Relaxed structures: Ge2PtS6

In Ge2PtS6, a fraction x of the S atoms was replaced by Se. Every composition used one cell of 9 atoms with 6 of these sites, and the atoms and the lattice relaxed.

Ge2PtS6 (C2/m), relaxed in r2SCAN+rVV10:
{"group": "C2/m", "cell": {"a": 12.902, "b": 3.461, "c": 8.304, "beta": 106.92}, "sites": [["Ge", "4i", 0.1697, 0.5, 0.8353], ["Pt", "2c", 0, 0, 0.5], ["S", "4i", 0.0192, 0.5, 0.3152], ["S", "4i", 0.1424, 0, 0.0258], ["S", "4i", 0.1884, 0, 0.6437]]}

Ge2PtSe2S4 (Cm), relaxed in rVV10:
{"group": "Cm", "cell": {"a": 12.962, "b": 3.61, "c": 8.454, "beta": 104.61}, "sites": [["Ge", "2a", 0.1695, 0.5, 0.8356], ["Ge", "2a", 0.3311, 0, 0.1683], ["Pt", "2a", 0.4998, 0.5, 0.4966], ["S", "2a", 0.02, 0.5, 0.3151], ["S", "2a", 0.3113, 0.5, 0.3608], ["S", "2a", 0.3587, 0.5, 0.9755], ["S", "2a", 0.4799, 0, 0.6789], ["Se", "2a", 0.1304, 0, 0.0358], ["Se", "2a", 0.1991, 0, 0.6335]]}

Ge2PtSe3S3 (Cm), relaxed in rVV10:
{"group": "Cm", "cell": {"a": 13.046, "b": 3.639, "c": 8.545, "beta": 104.7}, "sites": [["Ge", "2a", 0.1697, 0.5, 0.835], ["Ge", "2a", 0.3316, 0, 0.1635], ["Pt", "2a", 0.0017, 0, 0.4985], ["S", "2a", 0.0198, 0.5, 0.3178], ["S", "2a", 0.3594, 0.5, 0.9751], ["S", "2a", 0.4826, 0, 0.6777], ["Se", "2a", 0.1306, 0, 0.0306], ["Se", "2a", 0.2011, 0, 0.6365], ["Se", "2a", 0.3036, 0.5, 0.3654]]}

Ge2PtSe5S (Cm), relaxed in rVV10:
{"group": "Cm", "cell": {"a": 13.123, "b": 3.721, "c": 8.576, "beta": 103.09}, "sites": [["Ge", "2a", 0.1642, 0.5, 0.8327], ["Ge", "2a", 0.3301, 0, 0.1643], ["Pt", "2a", 0.0016, 0, 0.5036], ["S", "2a", 0.4803, 0, 0.6813], ["Se", "2a", 0.0276, 0.5, 0.3145], ["Se", "2a", 0.1305, 0, 0.035], ["Se", "2a", 0.1963, 0, 0.6362], ["Se", "2a", 0.3063, 0.5, 0.3698], ["Se", "2a", 0.3631, 0.5, 0.9626]]}

Ge2PtSe6 (C2/m), relaxed in rVV10:
{"group": "C2/m", "cell": {"a": 12.996, "b": 3.776, "c": 8.622, "beta": 101.92}, "sites": [["Ge", "4i", 0.168, 0.5, 0.8355], ["Pt", "2c", 0, 0, 0.5], ["Se", "4i", 0.0295, 0.5, 0.3133], ["Se", "4i", 0.1334, 0, 0.0378], ["Se", "4i", 0.1947, 0, 0.6339]]}
